Ta4Ru5Zn (P4/mmm)

The starting structure is a calculated one from the Open Quantum Materials Database.

r2SCAN: meta-GGA DFT (our DFT code), gave the structure
HSE06: hybrid DFT (our DFT code), at the r2SCAN geometry
PBEsol: plane-wave DFT (our DFT code), relaxed for itself
PET-OMat-S: machine-learned potential, relaxed for itself

Computing times, on virtual CPUs of a shared AMD EPYC server
Method | k-points | One run
r2SCAN (our DFT code) | 10×10×2 | 51 s on 1 CPU
r2SCAN (VASP) | 10×10×2 | not given
PBEsol (our DFT code) | 10×10×2 | 44 s on 1 CPU
r2SCAN+SOC (our DFT code) | 10×10×2 | 72 s on 2 CPUs
HSE06 (our DFT code) | 10×10×2 | 48 s on 6 CPUs
HSE12 (our DFT code) | 10×10×2 | 45 s on 6 CPUs
PET-OMat-S | n/a | under 1 s on 1 CPU
One run is the wall time to compute the 10-atom cell from scratch, at fixed geometry with those k-points, plus any analysis of its bands, orbitals and charges, which differs between methods.

HSE06 tends to make a metal's bands too wide and its moments too large, so a GGA is often nearer to measurement. The density of states is a broadened average over interpolated bands, and can be 20% or more from the value at the Fermi level itself.

data_Ta4Ru5Zn
_symmetry_space_group_name_H-M 'P4/mmm'
_symmetry_Int_Tables_number 123
_cell_length_a 3.158
_cell_length_b 3.158
_cell_length_c 15.31
_cell_angle_alpha 90
_cell_angle_beta 90
_cell_angle_gamma 90
loop_
_atom_site_label
_atom_site_fract_x
_atom_site_fract_y
_atom_site_fract_z
Zn1 0 0 0.5
Ru1 0.5 0.5 0
Ru2 0.5 0.5 0.2038
Ru3 0.5 0.5 0.402
Ta1 0 0 0.1016
Ta2 0 0 0.311

Formation energy (eV/atom): r2SCAN gives −0.408, PBEsol gives −0.333, PET-OMat-S gives −0.351
Volume per atom (Å³): r2SCAN gives 15.27, PBEsol gives 15.05, PET-OMat-S gives 15.57
Bulk modulus (GPa): PET-OMat-S gives 221
Density of states at E_F (states/eV per atom): r2SCAN gives 0.78, HSE06 gives 0.61, PBEsol gives 0.82
Highest phonon at Γ (cm⁻¹): PBEsol gives 222, PET-OMat-S gives 215

It has no band gap in r2SCAN, and the states at the Fermi level are mainly Ru d and Ta d. It has none in HSE06 or HSE12 either. With 13×13×3 k-points in place of 10×10×2, r2SCAN gives a density of states at E_F of 0.89 states/eV per atom.

At 0 K, PBEsol finds almost no stiffness against one strain.